Relaxed structures: Nb3WC4

One point defect at a time was put into Nb3WC4: C vacancy (next to 6 Nb); Nb-on-W antisite; W-on-Nb antisite. The perfect cell has 32 atoms. Its lattice was held, and the atoms relaxed.

A neutral C vacancy (next to 6 Nb) in Nb3WC4 (Pm-3m), 32-atom cell, relaxed in PBEsol (Quantum ESPRESSO):
{"group": "Im-3m", "cell": {"a": 8.836}, "sites": [["C", "6b", 0, 0, 0.5], ["C", "24h", 0, 0.2492, 0.2492], ["Nb", "12d", 0, 0.25, 0.5], ["Nb", "12e", 0, 0, 0.2583], ["W", "8c", 0.25, 0.25, 0.25]]}

A neutral Nb-on-W antisite in Nb3WC4 (Pm-3m), 32-atom cell, relaxed in PBEsol (Quantum ESPRESSO):
{"group": "Im-3m", "cell": {"a": 8.836}, "sites": [["C", "8c", 0.25, 0.25, 0.25], ["C", "12d", 0, 0.25, 0.5], ["C", "12e", 0, 0, 0.2522], ["Nb", "2a", 0, 0, 0], ["Nb", "24h", 0, 0.2499, 0.2499], ["W", "6b", 0, 0, 0.5]]}

A neutral W-on-Nb antisite in Nb3WC4 (Pm-3m), 32-atom cell, relaxed in PBEsol (Quantum ESPRESSO):
{"group": "I4/mmm", "cell": {"a": 8.836, "c": 8.836}, "sites": [["C", "4d", 0, 0.5, 0.25], ["C", "4e", 0, 0, 0.2525], ["C", "8f", 0.25, 0.25, 0.25], ["C", "8i", 0, 0.25, 0], ["C", "8j", 0, 0.2474, 0.5], ["Nb", "2a", 0, 0, 0], ["Nb", "4c", 0, 0.5, 0], ["Nb", "16n", 0, 0.2503, 0.2504], ["W", "2b", 0, 0, 0.5], ["W", "8h", 0.2479, 0.2479, 0]]}
